Relaxed structures: InGaN2

A uniaxial stress strained InGaN2 along [1-100]. Positive strain is tensile. Indices refer to the conventional cell of the ordered crystal (P3m1). The atoms and the rest of the lattice relaxed, so that the only stress is the imposed one.

InGaN2 (P3m1), -2.4% uniaxial strain along [1-100], relaxed in PBE (VASP):
{"group": "Cm", "cell": {"a": 5.744, "b": 3.428, "c": 11.172, "beta": 90.01}, "sites": [["Ga", "2a", 0.1666, 0.5, 0.5082], ["Ga", "2a", 0.4999, 0.5, 0.7384], ["In", "2a", 0.0021, 0, 0.2593], ["In", "2a", 0.1648, 0.5, 0.9894], ["N", "2a", 0.0028, 0, 0.5624], ["N", "2a", 0.0039, 0, 0.0655], ["N", "2a", 0.1629, 0.5, 0.3341], ["N", "2a", 0.1639, 0.5, 0.7927]]}

InGaN2 (P3m1), -1.2% uniaxial strain along [1-100], relaxed in PBE (VASP):
{"group": "Cm", "cell": {"a": 5.815, "b": 3.412, "c": 11.149, "beta": 90.0}, "sites": [["Ga", "2a", 0.1666, 0.5, 0.5083], ["Ga", "2a", 0.4999, 0.5, 0.7386], ["In", "2a", 0.001, 0, 0.2596], ["In", "2a", 0.1658, 0.5, 0.9898], ["N", "2a", 0.0013, 0, 0.5621], ["N", "2a", 0.0019, 0, 0.0652], ["N", "2a", 0.1649, 0.5, 0.3337], ["N", "2a", 0.1653, 0.5, 0.7926]]}

InGaN2 (P3m1), +1.2% uniaxial strain along [1-100], relaxed in PBE (VASP):
{"group": "Cm", "cell": {"a": 5.956, "b": 3.385, "c": 11.099, "beta": 90.0}, "sites": [["Ga", "2a", 0.3333, 0, 0.5086], ["Ga", "2a", 0.4997, 0.5, 0.739], ["In", "2a", 0.0009, 0, 0.2603], ["In", "2a", 0.3326, 0, 0.9907], ["N", "2a", 0.0011, 0, 0.5616], ["N", "2a", 0.0018, 0, 0.0646], ["N", "2a", 0.3317, 0, 0.333], ["N", "2a", 0.3322, 0, 0.7923]]}

InGaN2 (P3m1), +2.4% uniaxial strain along [1-100], relaxed in PBE (VASP):
{"group": "Cm", "cell": {"a": 6.027, "b": 3.373, "c": 11.072, "beta": 90.01}, "sites": [["Ga", "2a", 0.3335, 0, 0.5087], ["Ga", "2a", 0.4994, 0.5, 0.7392], ["In", "2a", 0.0018, 0, 0.2607], ["In", "2a", 0.3319, 0, 0.9911], ["N", "2a", 0.002, 0, 0.5614], ["N", "2a", 0.0035, 0, 0.0643], ["N", "2a", 0.3302, 0, 0.3325], ["N", "2a", 0.3311, 0, 0.7922]]}

InGaN2 (P3m1), +2.4% uniaxial strain along [1-100], other dimensions held, relaxed in PBE (VASP):
{"group": "Cm", "cell": {"a": 6.027, "b": 3.398, "c": 11.125, "beta": 90.0}, "sites": [["Ga", "2a", 0.3335, 0, 0.4916], ["Ga", "2a", 0.4994, 0.5, 0.261], ["In", "2a", 0.0014, 0, 0.7393], ["In", "2a", 0.3323, 0, 0.0088], ["N", "2a", 0.0014, 0, 0.4386], ["N", "2a", 0.0027, 0, 0.9356], ["N", "2a", 0.3309, 0, 0.6675], ["N", "2a", 0.3317, 0, 0.2077]]}
